Relaxed structures: LaAlO3

In LaAlO3, one Al atom in 8 was replaced by B, Hf or Ta. All runs used one cell of 40 atoms, in which the atoms and the lattice relaxed.

B substituting for Al in LaAlO3 (R-3c), 1 in 8, relaxed in r2SCAN:
40
Lattice="0.052 -6.1929 -4.375 -5.4211 3.122 -4.3471 5.4207 3.0615 -4.3894" pbc="T T T"
O -1.307 2.103 -9.974
O -1.205 -2.162 -9.84
O 2.572 -0.051 -9.849
La 0.067 -0.004 -9.798
O 4.213 -2.24 -9.619
Al -2.641 1.53 -8.741
B 4.817 -2.634 -8.432
O 4.089 0.528 -7.806
O 4.182 -3.61 -7.673
O -5.233 -1.64 -7.723
La -2.688 -1.625 -7.708
O 0.169 -1.559 -7.66
O -1.346 0.634 -7.737
O -2.404 3.161 -7.745
La 0.075 3.194 -7.714
La 2.539 -1.453 -7.585
O 1.37 0.857 -7.601
O -1.241 -3.795 -7.526
Al 5.416 -0.058 -6.598
Al 2.721 4.604 -6.55
Al -0.046 0.042 -6.529
O 5.196 1.396 -5.568
O -3.903 3.731 -5.618
O 2.57 -3.126 -5.506
La 0.064 -3.048 -5.485
O -1.316 -0.918 -5.544
O -0.201 1.547 -5.464
La 2.757 1.514 -5.488
O 1.439 3.715 -5.496
O -4.02 -0.697 -5.429
O 1.392 -0.689 -5.421
La -2.783 1.601 -5.421
Al -2.641 -1.551 -4.388
Al 0.03 3.05 -4.402
O 1.403 2.216 -3.379
O 1.375 -2.268 -3.26
O -3.943 2.111 -3.322
O -2.404 -0.064 -3.19
La 0.077 -0.027 -3.159
Al 2.724 1.538 -2.22

B substituting for Al in LaAlO3 (R-3c), 1 in 8, relaxed in PBEsol:
40
Lattice="0.0492 -6.1613 -4.3528 -5.4042 3.107 -4.3298 5.4038 3.0499 -4.3697" pbc="T T T"
O -1.309 2.08 -9.948
O -1.214 -2.131 -9.773
O 2.526 -0.047 -9.804
La 0.063 0.003 -9.749
O 4.195 -2.208 -9.565
Al -2.637 1.528 -8.703
B 4.823 -2.621 -8.39
O 4.081 0.511 -7.788
O -5.177 -1.633 -7.687
La -2.672 -1.616 -7.673
O -1.339 0.611 -7.725
O -2.367 3.148 -7.713
La 0.078 3.184 -7.679
O 4.173 -3.582 -7.615
O 0.192 -1.548 -7.624
La 2.54 -1.448 -7.554
O 1.369 0.87 -7.552
O -1.238 -3.755 -7.473
Al 5.4 -0.051 -6.566
Al -0.043 0.041 -6.502
Al 2.714 4.583 -6.525
O -3.906 3.694 -5.605
O 2.525 -3.107 -5.481
La 0.062 -3.03 -5.457
O -1.322 -0.932 -5.542
O 5.142 1.407 -5.533
La 2.746 1.509 -5.463
O 1.427 3.684 -5.492
O -4.016 -0.67 -5.383
O 1.382 -0.668 -5.381
O -0.241 1.542 -5.441
La -2.77 1.591 -5.4
Al -2.637 -1.541 -4.365
Al 0.027 3.039 -4.382
O 1.403 2.191 -3.383
O -3.931 2.09 -3.337
O 1.373 -2.235 -3.224
O -2.366 -0.065 -3.173
La 0.081 -0.024 -3.14
Al 2.716 1.53 -2.212

B substituting for Al in LaAlO3 (R-3c), 1 in 8, relaxed in r2SCAN+rVV10:
40
Lattice="0.0481 -6.1724 -4.3619 -5.4015 3.1103 -4.3369 5.4012 3.0545 -4.3761" pbc="T T T"
O -1.309 2.112 -9.944
O -1.212 -2.163 -9.809
O 2.574 -0.051 -9.816
La 0.066 -0.004 -9.775
O 4.189 -2.246 -9.598
Al -2.634 1.526 -8.717
B 4.802 -2.64 -8.414
O 4.079 0.543 -7.777
O 4.168 -3.615 -7.653
O -5.228 -1.638 -7.702
La -2.683 -1.616 -7.684
O -1.336 0.641 -7.718
O -2.41 3.146 -7.716
La 0.072 3.18 -7.69
O 0.161 -1.553 -7.638
La 2.535 -1.449 -7.564
O 1.368 0.851 -7.579
O -1.236 -3.791 -7.506
Al 5.398 -0.054 -6.578
Al -0.046 0.04 -6.512
Al 2.712 4.592 -6.532
O -3.905 3.738 -5.596
O 2.571 -3.11 -5.495
La 0.064 -3.045 -5.469
O -1.318 -0.906 -5.529
O 5.195 1.402 -5.546
La 2.748 1.509 -5.473
O 1.427 3.713 -5.483
O -4.012 -0.707 -5.418
O 1.38 -0.69 -5.402
O -0.193 1.543 -5.45
La -2.778 1.598 -5.406
Al -2.634 -1.545 -4.376
Al 0.028 3.043 -4.389
O 1.404 2.218 -3.372
O 1.375 -2.274 -3.253
O -3.932 2.124 -3.309
O -2.412 -0.058 -3.188
La 0.073 -0.025 -3.159
Al 2.714 1.535 -2.213

Hf substituting for Al in LaAlO3 (R-3c), 1 in 8, relaxed in r2SCAN:
{"group": "R-3", "cell": {"a": 10.864, "c": 13.27}, "sites": [["Al", "3b", 0, 0, 0.5], ["Al", "9d", 0, 0.5, 0.5], ["Al", "9e", 0, 0.5, 0], ["Hf", "3a", 0, 0, 0], ["La", "6c", 0, 0, 0.2552], ["La", "18f", 0.0095, 0.5054, 0.2486], ["O", "18f", 0.0034, 0.2671, 0.7449], ["O", "18f", 0.005, 0.2368, 0.2466], ["O", "18f", 0.0647, 0.1744, 0.9125], ["O", "18f", 0.0751, 0.9095, 0.4174]]}

Hf substituting for Al in LaAlO3 (R-3c), 1 in 8, relaxed in PBEsol:
{"group": "R-3", "cell": {"a": 10.828, "c": 13.205}, "sites": [["Al", "3b", 0, 0, 0.5], ["Al", "9d", 0, 0.5, 0.5], ["Al", "9e", 0, 0.5, 0], ["Hf", "3a", 0, 0, 0], ["La", "6c", 0, 0, 0.2548], ["La", "18f", 0.0104, 0.506, 0.2489], ["O", "18f", 0.0049, 0.2707, 0.7436], ["O", "18f", 0.0059, 0.2343, 0.2454], ["O", "18f", 0.0598, 0.1741, 0.9124], ["O", "18f", 0.0743, 0.9085, 0.4173]]}

Hf substituting for Al in LaAlO3 (R-3c), 1 in 8, relaxed in r2SCAN+rVV10:
{"group": "R-3", "cell": {"a": 10.834, "c": 13.235}, "sites": [["Al", "3b", 0, 0, 0.5], ["Al", "9d", 0, 0.5, 0.5], ["Al", "9e", 0, 0.5, 0], ["Hf", "3a", 0, 0, 0], ["La", "6c", 0, 0, 0.2551], ["La", "18f", 0.0093, 0.5052, 0.2486], ["O", "18f", 0.0032, 0.2662, 0.7451], ["O", "18f", 0.0049, 0.2376, 0.2467], ["O", "18f", 0.0658, 0.1745, 0.9125], ["O", "18f", 0.0756, 0.91, 0.4173]]}

Ta substituting for Al in LaAlO3 (R-3c), 1 in 8, spin-polarized, relaxed in r2SCAN:
{"group": "R-3", "cell": {"a": 10.908, "c": 13.123}, "sites": [["Al", "3b", 0, 0, 0.5], ["Al", "9d", 0, 0.5, 0.5], ["Al", "9e", 0, 0.5, 0], ["La", "6c", 0, 0, 0.2476], ["La", "18f", 0.0092, 0.5056, 0.2507], ["O", "18f", 0.0038, 0.2713, 0.7441], ["O", "18f", 0.0068, 0.2315, 0.2439], ["O", "18f", 0.0602, 0.1804, 0.9169], ["O", "18f", 0.0723, 0.9063, 0.4169], ["Ta", "3a", 0, 0, 0]]}

Ta substituting for Al in LaAlO3 (R-3c), 1 in 8, spin-polarized, relaxed in PBEsol:
{"group": "R-3", "cell": {"a": 10.866, "c": 13.056}, "sites": [["Al", "3b", 0, 0, 0.5], ["Al", "9d", 0, 0.5, 0.5], ["Al", "9e", 0, 0.5, 0], ["La", "6c", 0, 0, 0.2473], ["La", "18f", 0.0099, 0.5063, 0.2509], ["O", "18f", 0.0046, 0.2731, 0.7437], ["O", "18f", 0.007, 0.2303, 0.2433], ["O", "18f", 0.0576, 0.1794, 0.9172], ["O", "18f", 0.072, 0.9058, 0.4169], ["Ta", "3a", 0, 0, 0]]}

Ta substituting for Al in LaAlO3 (R-3c), 1 in 8, spin-polarized, relaxed in r2SCAN+rVV10:
{"group": "R-3", "cell": {"a": 10.878, "c": 13.086}, "sites": [["Al", "3b", 0, 0, 0.5], ["Al", "9d", 0, 0.5, 0.5], ["Al", "9e", 0, 0.5, 0], ["La", "6c", 0, 0, 0.2477], ["La", "18f", 0.009, 0.5055, 0.2506], ["O", "18f", 0.0036, 0.2707, 0.7443], ["O", "18f", 0.0067, 0.232, 0.244], ["O", "18f", 0.0609, 0.1804, 0.9169], ["O", "18f", 0.0727, 0.9067, 0.4169], ["Ta", "3a", 0, 0, 0]]}
